Relaxed structures: In4GaBAs6

One point defect at a time was put into In4GaBAs6: As vacancy (site 5 of 6); Ga-on-In antisite (site 4 of 4). The perfect cell has 36 atoms. Its lattice was held, and the atoms relaxed.

A neutral As vacancy (site 5 of 6) in In4GaBAs6 (P1), 36-atom cell, relaxed in r2SCAN (doubtful: the result may have an error that comes from the set-up or the analysis):
35
Lattice="1.8851 4.0942 -7.9547 7.231 2.0471 8.0017 9.1161 -6.1413 0.0471" pbc="T T T"
In 7.864 -0.008 -6.586
In 4.291 2.034 -5.363
As 6.006 0.108 -4.747
Ga 10.076 -2.263 -3.991
As 2.139 1.741 -3.829
As 11.302 -0.145 -3.635
In 6.572 4.095 -2.505
In 6.942 0.048 -2.245
As 8.462 2.22 -2.153
As 8.396 -2.162 -1.97
In 3.068 1.889 -1.378
In 12.153 0.07 -1.182
As 13.593 -2.103 -0.881
As 13.826 2.04 -0.857
As 4.887 0.144 -0.63
B 9.604 2.47 -0.432
B 8.756 -2.753 -0.034
B 8.988 6.049 0.053
As 10.052 -4.355 0.309
As 10.061 0.662 0.321
As 10.224 4.284 0.266
In 15.002 -2.436 1.329
As 7.591 -1.924 1.451
As 16.539 -0.212 1.573
In 6.311 0.73 1.731
In 11.529 0.307 2.533
In 11.421 -4.098 2.648
As 12.942 -1.955 2.948
As 3.962 0.041 2.945
Ga 8.291 -2.113 3.892
Ga 7.921 1.705 4.065
As 9.611 -0.062 4.311
In 13.915 -2.078 5.407
As 6.325 1.986 6.006
In 10.604 0.137 6.749

A neutral As vacancy (site 5 of 6) in In4GaBAs6 (P1), 36-atom cell, relaxed in PBEsol (doubtful: the result may have an error that comes from the set-up or the analysis):
35
Lattice="1.8797 4.0757 -7.9311 7.1899 2.0377 7.9731 9.07 -6.1139 0.042" pbc="T T T"
In 7.837 0.001 -6.577
In 4.278 2.018 -5.352
As 5.988 0.101 -4.731
Ga 10.027 -2.263 -3.989
As 2.133 1.713 -3.821
As 11.259 -0.157 -3.623
In 6.51 4.086 -2.517
In 6.906 0.055 -2.226
As 8.41 2.23 -2.153
As 8.362 -2.146 -1.971
In 3.046 1.871 -1.369
In 12.057 0.068 -1.155
As 13.516 -2.096 -0.872
As 13.742 2.026 -0.862
As 4.872 0.151 -0.59
B 9.528 2.476 -0.432
B 8.709 -2.745 -0.047
B 8.948 6.026 0.045
As 9.991 -4.34 0.305
As 9.936 0.652 0.317
As 10.164 4.274 0.263
In 14.967 -2.446 1.306
As 7.565 -1.902 1.434
As 16.464 -0.21 1.544
In 6.34 0.72 1.733
In 11.465 0.31 2.492
In 11.375 -4.076 2.629
As 12.896 -1.938 2.906
As 3.963 0.037 2.899
Ga 8.242 -2.111 3.882
Ga 7.876 1.683 4.061
As 9.575 -0.071 4.297
In 13.832 -2.059 5.374
As 6.28 1.979 5.989
In 10.545 0.148 6.737

A neutral Ga-on-In antisite (site 4 of 4) in In4GaBAs6 (P1), 36-atom cell, relaxed in r2SCAN:
36
Lattice="1.8851 4.0942 -7.9547 7.231 2.0471 8.0017 9.1161 -6.1413 0.0471" pbc="T T T"
In 7.802 -0.02 -6.692
In 4.251 2.046 -5.391
As 5.85 0.007 -4.955
Ga 10.08 -2.058 -3.957
As 11.415 -0.016 -3.657
As 2.287 2.057 -3.67
In 6.789 -0.003 -2.493
In 6.77 4.09 -2.476
As 8.376 -2.044 -1.995
As 8.364 2.052 -1.999
In 12.261 -0.021 -1.197
In 3.155 2.074 -1.219
As 4.686 0 -0.955
As 13.806 2.051 -0.972
As 13.868 -2.04 -0.777
B 9.042 -2.047 0.059
B 18.119 -0.07 0.096
B 9.006 2.098 0.053
As 10.125 -4.089 0.336
As 10.128 0.013 0.332
As 10.133 4.093 0.317
Ga 15.07 -2.049 1.34
In 5.923 0.012 1.319
As 7.451 2.136 1.537
As 7.518 -2.056 1.552
As 16.563 -0.088 1.574
In 11.528 -4.06 2.594
In 11.539 -0.023 2.586
As 13.214 -2.045 2.965
As 3.943 0.001 3.026
Ga 8.215 -2.058 4.025
Ga 8.201 2.063 4.006
As 9.516 0.002 4.264
In 14.048 -2.048 5.468
As 6.484 2.032 5.952
In 10.356 0.008 6.713

A neutral Ga-on-In antisite (site 4 of 4) in In4GaBAs6 (P1), 36-atom cell, relaxed in PBEsol:
36
Lattice="1.8797 4.0757 -7.9311 7.1899 2.0377 7.9731 9.07 -6.1139 0.042" pbc="T T T"
In 7.769 -0.017 -6.68
In 4.234 2.035 -5.387
As 5.829 0.005 -4.943
Ga 10.026 -2.048 -3.953
As 11.367 -0.017 -3.654
As 2.284 2.048 -3.662
In 6.756 -0.001 -2.485
In 6.734 4.074 -2.464
As 8.343 -2.034 -1.984
As 8.331 2.044 -1.987
In 12.184 -0.022 -1.194
In 3.124 2.061 -1.211
As 4.659 -0.001 -0.952
As 13.729 2.041 -0.978
As 13.788 -2.032 -0.78
B 8.998 -2.036 0.054
B 18.038 -0.053 0.091
B 8.968 2.082 0.051
As 10.049 -4.081 0.328
As 10.053 0.012 0.323
As 10.062 4.074 0.31
Ga 15.001 -2.038 1.324
In 5.899 0.012 1.312
As 7.491 -2.047 1.54
As 7.426 2.126 1.522
As 16.491 -0.083 1.554
In 11.472 -4.044 2.568
In 11.482 -0.026 2.561
As 13.152 -2.038 2.947
As 3.93 -0.001 3.015
Ga 8.168 -2.05 4.01
Ga 8.153 2.053 3.988
As 9.472 0.002 4.242
In 13.972 -2.039 5.447
As 6.456 2.025 5.941
In 10.285 0.007 6.691
